Relaxed structures: Mg2Zn3STe4

In Mg2Zn3STe4, every Zn atom was replaced by Be or Hg. Each began in the structure of Mg2Zn3STe4, and the atoms and the lattice relaxed within its symmetry.

Mg2Zn3STe4 (R3m), relaxed in r2SCAN+SOC (our DFT code):
{"group": "R3m", "cell": {"a": 4.311, "c": 53.435}, "sites": [["Mg", "3a", 0, 0, 0.3035], ["Mg", "3a", 0, 0, 0.4975], ["S", "3a", 0, 0, 0.7499], ["Te", "3a", 0, 0, 0.1435], ["Te", "3a", 0, 0, 0.3557], ["Te", "3a", 0, 0, 0.5498], ["Te", "3a", 0, 0, 0.9494], ["Zn", "3a", 0, 0, 0.0942], ["Zn", "3a", 0, 0, 0.7064], ["Zn", "3a", 0, 0, 0.9001]]}

Mg2Zn3STe4 (R3m), relaxed in vdW-DF-cx (SIESTA):
{"group": "R3m", "cell": {"a": 4.349, "c": 53.847}, "sites": [["Mg", "3a", 0, 0, 0.3036], ["Mg", "3a", 0, 0, 0.4974], ["S", "3a", 0, 0, 0.7502], ["Te", "3a", 0, 0, 0.1435], ["Te", "3a", 0, 0, 0.3558], ["Te", "3a", 0, 0, 0.5496], ["Te", "3a", 0, 0, 0.9496], ["Zn", "3a", 0, 0, 0.0938], ["Zn", "3a", 0, 0, 0.7065], ["Zn", "3a", 0, 0, 0.9001]]}

Mg2Be3STe4 (R3m), unstable to distortion according to a learned potential, relaxed in PBEsol (our DFT code):
{"group": "R3m", "cell": {"a": 4.051, "c": 51.558}, "sites": [["Be", "3a", 0, 0, 0.0999], ["Be", "3a", 0, 0, 0.2914], ["Be", "3a", 0, 0, 0.9074], ["Mg", "3a", 0, 0, 0.5023], ["Mg", "3a", 0, 0, 0.6945], ["S", "3a", 0, 0, 0.2512], ["Te", "3a", 0, 0, 0.0533], ["Te", "3a", 0, 0, 0.4484], ["Te", "3a", 0, 0, 0.6408], ["Te", "3a", 0, 0, 0.8609]]}

Mg2Be3STe4 (R3m), unstable to distortion according to a learned potential, relaxed in r2SCAN+SOC (our DFT code):
{"group": "R3m", "cell": {"a": 4.098, "c": 51.692}, "sites": [["Be", "3a", 0, 0, 0.0931], ["Be", "3a", 0, 0, 0.7085], ["Be", "3a", 0, 0, 0.9002], ["Mg", "3a", 0, 0, 0.3051], ["Mg", "3a", 0, 0, 0.4975], ["S", "3a", 0, 0, 0.7487], ["Te", "3a", 0, 0, 0.1396], ["Te", "3a", 0, 0, 0.3588], ["Te", "3a", 0, 0, 0.5514], ["Te", "3a", 0, 0, 0.9471]]}

Mg2Hg3STe4 (R3m), relaxed in PBEsol (our DFT code):
{"group": "R3m", "cell": {"a": 4.501, "c": 54.94}, "sites": [["Hg", "3a", 0, 0, 0.0956], ["Hg", "3a", 0, 0, 0.7046], ["Hg", "3a", 0, 0, 0.9003], ["Mg", "3a", 0, 0, 0.3017], ["Mg", "3a", 0, 0, 0.4974], ["S", "3a", 0, 0, 0.7508], ["Te", "3a", 0, 0, 0.1472], ["Te", "3a", 0, 0, 0.3526], ["Te", "3a", 0, 0, 0.5483], ["Te", "3a", 0, 0, 0.9514]]}

Mg2Hg3STe4 (R3m), relaxed in r2SCAN+SOC (our DFT code):
{"group": "R3m", "cell": {"a": 4.528, "c": 55.137}, "sites": [["Hg", "3a", 0, 0, 0.0997], ["Hg", "3a", 0, 0, 0.2955], ["Hg", "3a", 0, 0, 0.9043], ["Mg", "3a", 0, 0, 0.5027], ["Mg", "3a", 0, 0, 0.6984], ["S", "3a", 0, 0, 0.2492], ["Te", "3a", 0, 0, 0.0484], ["Te", "3a", 0, 0, 0.4518], ["Te", "3a", 0, 0, 0.6475], ["Te", "3a", 0, 0, 0.8526]]}

Mg2Hg3STe4 (R3m), relaxed in vdW-DF-cx (SIESTA):
{"group": "R3m", "cell": {"a": 4.558, "c": 55.591}, "sites": [["Hg", "3a", 0, 0, 0.0997], ["Hg", "3a", 0, 0, 0.2951], ["Hg", "3a", 0, 0, 0.9047], ["Mg", "3a", 0, 0, 0.5028], ["Mg", "3a", 0, 0, 0.6981], ["S", "3a", 0, 0, 0.2489], ["Te", "3a", 0, 0, 0.0484], ["Te", "3a", 0, 0, 0.4519], ["Te", "3a", 0, 0, 0.6474], ["Te", "3a", 0, 0, 0.853]]}
